Tetragonal KGaSnS4 from first principles

The starting structure is a calculated one, made by putting other elements into a structure from the Materials Project or the Crystallography Open Database and relaxing it with the learned potential PET-OMat.

How was it computed?
The geometry is from r2SCAN (our DFT code, 500 eV cutoff) under symmetry constraints. Single-point runs followed with the hybrid HSE06 (our DFT code). Values from PBEsol (our DFT code) follow a separate relaxation.

Computing times, on virtual CPUs of a shared AMD EPYC server
Method | k-points | One run
r2SCAN (our DFT code) | 5×5×5 | 44 s on 1 CPU
PBEsol (our DFT code) | 5×5×5 | 21 s on 1 CPU
r2SCAN+D3(BJ) (GPAW) | 5×5×5 | not given
TM (VASP) | 5×5×5 | not given
HSE06 (our DFT code) | 3×3×3 | 45 s on 1 CPU
CAM-B3LYP (VASP) | 3×3×3 | not given
One run is the wall time to compute the 7-atom cell from scratch, at fixed geometry with those k-points, plus any analysis of its bands, orbitals and charges, which differs between methods.

The formation energy's elemental references include the S8 molecule.

Where are the atoms?
The crystal is tetragonal (I-4). Its primitive cell in POSCAR format:
KGaSnS4
1.0
3.387 -3.387 4.3395
-3.387 3.387 4.3395
-3.387 -3.387 -4.3395
S K Ga Sn
4 1 1 1
Direct
0.8917 0.4757 0.0633
0.1717 0.1083 0.584
0.4123 0.8283 0.9367
0.5243 0.5877 0.416
0 0 0
0.25 0.75 0.5
0.5 0.5 0

K has 4 S at 3.11 Å; Ga has 4 S at 2.29 Å; Sn has 4 S at 2.41 Å.

What does the calculation predict?
Band gap (eV): r2SCAN gives 2.93, HSE06 gives 3.54, PBEsol gives 2.44
Formation energy (eV/atom): r2SCAN gives −0.896, PBEsol gives −0.747
Volume per atom (Å³): r2SCAN gives 28.45, PBEsol gives 27.85
Mean static permittivity: r2SCAN gives 7.4, PBEsol gives 8.1
Bulk modulus (GPa): PBEsol gives 19
Harmonic-mean electron mass (m_e): r2SCAN gives 0.507, PBEsol gives 0.453

In r2SCAN the gap is direct; the valence edge is mainly S p. CAM-B3LYP typically makes a semiconductor's gap 2.5 eV too wide. The hybrid CAM-B3LYP in the program VASP disagrees on the band gap, giving 6.22 eV.

What is known of its stability?
At 0 K, r2SCAN finds no imaginary vibration at the zone centre.